Relaxed structures: Ge5SnN8

One point defect at a time was put into Ge5SnN8: Ge vacancy (site 1 of 5); Sn-on-Ge antisite (site 2 of 5). The perfect cell has 28 atoms. Its lattice was held, and the atoms relaxed.

A neutral Ge vacancy (site 1 of 5) in Ge5SnN8 (Pm), 28-atom cell, spin-polarized, relaxed in PBE:
27
Lattice="-6.3405 0 0 0 -4.0084 7.1509 3.1703 8.2835 0" pbc="T T T"
N -3.161 5.517 0.207
N -0.009 5.517 0.207
Ge 1.585 5.489 1.188
Ge -1.585 5.632 1.195
Ge -1.585 2.566 1.624
N -4.755 -1.089 2.119
N -3.182 1.838 2.199
N 0.012 1.838 2.199
N 1.585 7.05 2.184
N -1.585 4.257 2.426
N 1.585 4.135 2.483
Sn -3.152 -0.122 2.782
Sn -0.018 -0.122 2.782
Ge 1.585 4.427 4.33
Ge -1.585 4.457 4.287
N -3.157 0.082 4.826
N -0.013 0.082 4.826
N -3.168 5.322 4.818
N -0.002 5.322 4.818
N -1.585 2.713 5.027
N 1.585 2.734 5.128
Ge -3.173 1.81 5.52
Ge 0.003 1.81 5.52
Ge -3.197 -1.432 5.945
Ge 0.026 -1.432 5.945
N -1.585 -1.446 6.911
N -4.755 -1.327 6.921

A neutral Sn-on-Ge antisite (site 2 of 5) in Ge5SnN8 (Pm), 28-atom cell, relaxed in PBE:
28
Lattice="-6.3405 0 0 0 -4.0084 7.1509 3.1703 8.2835 0" pbc="T T T"
N -3.049 5.502 0.075
N -0.121 5.502 0.075
Sn 1.585 5.537 1.11
Ge -1.585 5.586 1.139
Ge -1.585 2.501 1.723
Ge -4.755 2.489 1.768
N -1.585 -0.953 1.972
N -4.755 -1.172 2.133
N -3.171 1.699 2.258
N 0.001 1.699 2.258
N -1.585 4.234 2.391
N 1.585 4.149 2.553
Sn -3.175 -0.243 2.881
Sn 0.005 -0.243 2.881
Ge -1.585 4.522 4.235
Ge 1.585 4.478 4.362
N -3.163 5.415 4.804
N -0.007 5.415 4.804
N -3.175 0.074 4.867
N 0.005 0.074 4.867
N -1.585 2.773 4.933
N 1.585 2.759 5.117
Ge -3.138 1.842 5.426
Ge -0.032 1.842 5.426
Ge -3.172 -1.387 6.012
Ge 0.002 -1.387 6.012
N -1.585 -1.494 6.997
N -4.755 -1.363 7.034
